Relaxed structures: Hf2ZrTiO8

In Hf2ZrTiO8, one O atom in 16 (site 1 of 8) was replaced by N, F or Cl. All runs used one cell of 24 atoms, in which the atoms and the lattice relaxed.

N substituting for O (site 1 of 8) in Hf2ZrTiO8 (Pm), 1 in 16, spin-polarized, relaxed in PBE (VASP):
24
Lattice="-6.4196 -4.0094 0.0027 6.4196 -4.0094 -0.0027 -0.0038 4.0094 9.4364" pbc="T T T"
O -3.223 -4.004 0.882
O 3.196 -4.015 0.879
Hf -3.207 -2.005 1.424
Hf 3.214 -2.005 1.4
O -1.52 -6.014 2.41
O -1.538 -2.005 2.448
O 1.533 -2.005 2.421
O -4.869 -2.005 2.463
Ti 0.004 -6.014 3.398
Ti 0.005 -2.005 3.397
O -0.001 -4.01 3.81
O -0.001 0 3.81
O -0.009 -2.005 5.366
O 0.015 2.005 5.367
Zr -0.008 -4.009 5.92
Zr -0.008 0 5.92
O -1.626 0.03 7.036
O 4.794 -0.03 7.034
O 1.593 -3.978 7.065
O 1.593 -0.032 7.065
Hf -3.217 0.043 8.147
Hf 3.203 -0.043 8.144
N -3.197 -2.005 8.657
O 3.226 -2.005 8.77

Cl substituting for O (site 1 of 8) in Hf2ZrTiO8 (Pm), 1 in 16, spin-polarized, relaxed in PBE (VASP):
24
Lattice="-6.1817 -3.9027 0.0936 6.1817 -3.9027 -0.0936 -0.1379 3.9027 9.7991" pbc="T T T"
O 2.887 -3.863 0.745
O -3.295 -3.942 0.839
Hf -3.279 -1.951 1.428
Hf 2.924 -1.951 1.444
O 1.263 -5.854 2.397
O 1.28 -1.951 2.487
O -1.729 -1.951 2.586
O 4.392 -1.951 2.707
Ti -0.138 -5.854 3.556
Ti -0.173 -1.951 3.557
O -0.179 -3.895 3.994
O -0.179 -0.008 3.994
O 0.147 1.951 5.51
O 0.028 -1.951 5.556
Zr -0.102 -3.915 6.146
Zr -0.102 0.012 6.146
O 4.375 -0.099 6.996
O -1.807 0.099 7.09
O -4.791 -0.061 7.549
O 1.39 0.061 7.456
Hf 3.041 0.008 8.425
Hf -3.141 -0.008 8.518
O 3.085 -1.951 9.006
Cl -1.374 -1.951 9.364
